Orthorhombic W2Cu3Co3 from first principles

This crystal was derived from W2Rh3Co3 (Amm2; itself made from WCo3 by substitution) by replacing Rh by Cu.

How was it computed?
VASP relaxed the cell in PBEsol, with PBE PAW potentials (Co, Cu, W_sv), a 500 eV cutoff, Gaussian smearing of 0.1 eV. A copy was also relaxed with the machine-learned potential PET-OMat-S.

Computing times, on virtual CPUs of a shared server
Method | k-points | One run
PBEsol (VASP) | 9×8×8 | 2.6 min on 2 CPUs
PET-OMat-S | n/a | under 1 s on 1 CPU
One run is the wall time to compute the 8-atom cell from scratch, at fixed geometry with those k-points, plus any analysis of its bands, orbitals and charges, which differs between methods.

The density of states is a broadened average over interpolated bands, and can be 20% or more from the value at the Fermi level itself. The properties listed below are for a state with no moment on Co.

What does the calculation predict?
Formation energy (eV/atom): PBEsol gives 0.188, PET-OMat-S gives 0.223
Volume per atom (Å³): PBEsol gives 11.80, PET-OMat-S gives 12.24
Bulk modulus (GPa): PET-OMat-S gives 216
Density of states at E_F (states/eV per atom): PBEsol gives 0.88

It has no band gap in PBEsol, and the states at the Fermi level are mainly Co d and W d.

What is known of its stability?
At 0 K, PET-OMat-S finds no imaginary vibration in a supercell of 64 atoms. In PBEsol it is unstable against its elements.

Where are the atoms?
{"space_group": "Amm2 (No. 38)", "abc_angstrom": [4.173, 5.2, 8.703], "angles": [90, 90, 90], "sites": [["Co", "4e", 0.5, 0.2436, 0.4167], ["Co", "2a", 0, 0, 0.8241], ["Cu", "4d", 0, 0.2315, 0.0831], ["Cu", "2b", 0.5, 0, 0.1604], ["W", "2b", 0.5, 0, 0.6711], ["W", "2a", 0, 0, 0.3448]]}